Crystal record: Sn2N3O10 (Cm)

Sn2N3O10 was derived from Pb2P3O10 (Cm) by replacing Pb by Sn, then replacing P by N.

Structure relaxed by r2SCAN in the program VASP. Relaxed separately: PBEsol (VASP).

Computing times, on virtual CPUs of a shared Intel Xeon server
Method | k-points | One run
r2SCAN (VASP) | 7×7×7 | 3.9 min on 12 CPUs
PBEsol (VASP) | 7×7×7 | 2.6 min on 8 CPUs
One run is the wall time to compute the 15-atom cell from scratch, at fixed geometry with those k-points, plus any analysis of its bands, orbitals and charges, which differs between methods.

An atom moved by 2.8 Å as the cell relaxed, so its bonds may not be those that it was built with. The cell's proportions changed by 27% as it relaxed. A machine-learned potential finds that this structure, once disturbed, distorts and gains at least 44 meV per atom. The density of states is a broadened average over interpolated bands, and can be 20% or more from the value at the Fermi level itself.

The crystal is monoclinic, Cm (No. 8), with a = 5.999 Å, b = 15.165 Å, c = 4.785 Å, β = 108.8°. Its sites are O 2a (0.106, 0, 0.006), 2a (0.711, 0, 0.154), 4b (0.286, 0.1981, 0.280), 4b (0.107, 0.1288, 0.545), 4b (0.145, 0.4278, 0.515), 4b (0.418, 0.2097, 0.762); N 2a (0.665, 0, 0.397), 4b (0.275, 0.1801, 0.535); Sn 4b (0.451, 0.3838, 0.989).

Property | r2SCAN | PBEsol
Formation energy (eV/atom) | −0.503 | −0.627
Volume per atom (Å³) | 13.74 | 14.02
Density of states within 0.4 eV of E_F (states/eV per atom) | 0.22 | 0.23

It has no band gap in r2SCAN, and the states at the Fermi level are mainly O p and Sn s. The hybrid HSE06 in the program VASP has no result, as it failed a test of convergence. The machine-learned potential MACE-MPA-0 has no result, as it relaxes the parent to another structure.